Relaxed structures: CdTe

A uniaxial stress strained CdTe along [001]. Positive strain is tensile. The atoms and the rest of the lattice relaxed, so that the only stress is the imposed one.

CdTe (F-43m), relaxed in r2SCAN (VASP):
{"group": "F-43m", "cell": {"a": 6.558}, "sites": [["Cd", "4a", 0, 0, 0], ["Te", "4d", 0.25, 0.25, 0.75]]}

CdTe (F-43m), relaxed in PBEsol+D3(BJ) (Quantum ESPRESSO):
{"group": "F-43m", "cell": {"a": 6.41}, "sites": [["Cd", "4a", 0, 0, 0], ["Te", "4c", 0.25, 0.25, 0.25]]}

CdTe (F-43m), relaxed in MS2 (GPAW):
{"group": "F-43m", "cell": {"a": 6.494}, "sites": [["Cd", "4a", 0, 0, 0], ["Te", "4c", 0.25, 0.25, 0.25]]}

CdTe (F-43m), +1% uniaxial strain along [001], relaxed in r2SCAN (VASP):
{"group": "I-4m2", "cell": {"a": 4.619, "c": 6.624}, "sites": [["Cd", "2a", 0, 0, 0], ["Te", "2d", 0, 0.5, 0.75]]}

CdTe (F-43m), +1% uniaxial strain along [001], relaxed in PBEsol (VASP):
{"group": "I-4m2", "cell": {"a": 4.573, "c": 6.558}, "sites": [["Cd", "2a", 0, 0, 0], ["Te", "2d", 0, 0.5, 0.75]]}

CdTe (F-43m), +1% uniaxial strain along [001], relaxed in PBEsol+D3(BJ) (Quantum ESPRESSO):
{"group": "I-4m2", "cell": {"a": 4.514, "c": 6.475}, "sites": [["Cd", "2a", 0, 0, 0], ["Te", "2d", 0, 0.5, 0.75]]}

CdTe (F-43m), +1% uniaxial strain along [001], relaxed in MS2 (GPAW):
{"group": "I-4m2", "cell": {"a": 4.574, "c": 6.559}, "sites": [["Cd", "2a", 0, 0, 0], ["Te", "2d", 0, 0.5, 0.75]]}

CdTe (F-43m), +1% uniaxial strain along [001], relaxed in LDA (SIESTA):
{"group": "I-4m2", "cell": {"a": 4.527, "c": 6.492}, "sites": [["Cd", "2a", 0, 0, 0], ["Te", "2d", 0, 0.5, 0.75]]}

CdTe (F-43m), +2% uniaxial strain along [001], relaxed in r2SCAN (VASP):
{"group": "I-4m2", "cell": {"a": 4.6, "c": 6.69}, "sites": [["Cd", "2a", 0, 0, 0], ["Te", "2d", 0, 0.5, 0.75]]}

CdTe (F-43m), +2% uniaxial strain along [001], relaxed in PBEsol (VASP):
{"group": "I-4m2", "cell": {"a": 4.555, "c": 6.623}, "sites": [["Cd", "2a", 0, 0, 0], ["Te", "2d", 0, 0.5, 0.75]]}

CdTe (F-43m), +2% uniaxial strain along [001], relaxed in PBEsol+D3(BJ) (Quantum ESPRESSO):
{"group": "I-4m2", "cell": {"a": 4.495, "c": 6.539}, "sites": [["Cd", "2a", 0, 0, 0], ["Te", "2d", 0, 0.5, 0.75]]}

CdTe (F-43m), +2% uniaxial strain along [001], relaxed in MS2 (GPAW):
{"group": "I-4m2", "cell": {"a": 4.555, "c": 6.624}, "sites": [["Cd", "2a", 0, 0, 0], ["Te", "2d", 0, 0.5, 0.75]]}

CdTe (F-43m), +2% uniaxial strain along [001], relaxed in LDA (SIESTA):
{"group": "I-4m2", "cell": {"a": 4.508, "c": 6.557}, "sites": [["Cd", "2a", 0, 0, 0], ["Te", "2d", 0, 0.5, 0.75]]}

CdTe (F-43m), +3% uniaxial strain along [001], relaxed in r2SCAN (VASP):
{"group": "I-4m2", "cell": {"a": 4.582, "c": 6.755}, "sites": [["Cd", "2a", 0, 0, 0], ["Te", "2d", 0, 0.5, 0.75]]}

CdTe (F-43m), +3% uniaxial strain along [001], relaxed in PBEsol+D3(BJ) (Quantum ESPRESSO):
{"group": "I-4m2", "cell": {"a": 4.476, "c": 6.603}, "sites": [["Cd", "2a", 0, 0, 0], ["Te", "2d", 0, 0.5, 0.75]]}

CdTe (F-43m), +3% uniaxial strain along [001], relaxed in MS2 (GPAW):
{"group": "I-4m2", "cell": {"a": 4.538, "c": 6.689}, "sites": [["Cd", "2a", 0, 0, 0], ["Te", "2d", 0, 0.5, 0.75]]}

CdTe (F-43m), +3% uniaxial strain along [001], relaxed in LDA (SIESTA):
{"group": "I-4m2", "cell": {"a": 4.489, "c": 6.621}, "sites": [["Cd", "2a", 0, 0, 0], ["Te", "2d", 0, 0.5, 0.75]]}

CdTe (F-43m), +3% uniaxial strain along [001], other dimensions held, relaxed in r2SCAN (VASP):
{"group": "I-4m2", "cell": {"a": 4.638, "c": 6.755}, "sites": [["Cd", "2a", 0, 0, 0], ["Te", "2d", 0, 0.5, 0.75]]}

CdTe (F-43m), +3% uniaxial strain along [001], other dimensions held, relaxed in PBEsol+D3(BJ) (Quantum ESPRESSO):
{"group": "I-4m2", "cell": {"a": 4.533, "c": 6.603}, "sites": [["Cd", "2a", 0, 0, 0], ["Te", "2d", 0, 0.5, 0.75]]}

CdTe (F-43m), +3% uniaxial strain along [001], other dimensions held, relaxed in MS2 (GPAW):
{"group": "I-4m2", "cell": {"a": 4.592, "c": 6.689}, "sites": [["Cd", "2a", 0, 0, 0], ["Te", "2d", 0, 0.5, 0.75]]}

CdTe (F-43m), +3% uniaxial strain along [001], other dimensions held, relaxed in LDA (SIESTA):
{"group": "I-4m2", "cell": {"a": 4.545, "c": 6.621}, "sites": [["Cd", "2a", 0, 0, 0], ["Te", "2d", 0, 0.5, 0.75]]}
